Relaxed structures: Cs2NaCoF6

Biaxial strain was applied to Cs2NaCoF6 in the (0001) plane. Positive strain is tensile. Indices refer to the conventional cell of the ordered crystal (R-3m). The atoms and the rest of the lattice relaxed, so that the only stress is the imposed one.

Cs2NaCoF6 (R-3m), spin-polarized, relaxed in PBEsol:
{"group": "R-3m", "cell": {"a": 6.215, "c": 30.142}, "sites": [["Co", "3a", 0, 0, 0], ["Co", "3b", 0, 0, 0.5], ["Cs", "6c", 0, 0, 0.1275], ["Cs", "6c", 0, 0, 0.2834], ["F", "18h", 0.0354, 0.5177, 0.7026], ["F", "18h", 0.0439, 0.5219, 0.1289], ["Na", "6c", 0, 0, 0.4045]]}

Cs2NaCoF6 (R-3m), -0.5% biaxial strain in the (0001) plane, spin-polarized, relaxed in PBEsol:
{"group": "R-3m", "cell": {"a": 6.184, "c": 30.253}, "sites": [["Co", "3a", 0, 0, 0], ["Co", "3b", 0, 0, 0.5], ["Cs", "6c", 0, 0, 0.1273], ["Cs", "6c", 0, 0, 0.2836], ["F", "18h", 0.0345, 0.5173, 0.7025], ["F", "18h", 0.0428, 0.5214, 0.129], ["Na", "6c", 0, 0, 0.4048]]}

Cs2NaCoF6 (R-3m), +0.5% biaxial strain in the (0001) plane, spin-polarized, relaxed in PBEsol:
{"group": "R-3m", "cell": {"a": 6.246, "c": 30.032}, "sites": [["Co", "3a", 0, 0, 0], ["Co", "3b", 0, 0, 0.5], ["Cs", "6c", 0, 0, 0.1276], ["Cs", "6c", 0, 0, 0.2832], ["F", "18h", 0.0364, 0.5182, 0.7027], ["F", "18h", 0.045, 0.5225, 0.1289], ["Na", "6c", 0, 0, 0.4042]]}

Cs2NaCoF6 (R-3m), +1% biaxial strain in the (0001) plane, other dimensions held, spin-polarized, relaxed in PBEsol:
{"group": "R-3m", "cell": {"a": 6.277, "c": 30.142}, "sites": [["Co", "3a", 0, 0, 0], ["Co", "3b", 0, 0, 0.5], ["Cs", "6c", 0, 0, 0.1276], ["Cs", "6c", 0, 0, 0.2832], ["F", "18h", 0.0373, 0.5187, 0.7026], ["F", "18h", 0.0464, 0.5232, 0.1289], ["Na", "6c", 0, 0, 0.4042]]}
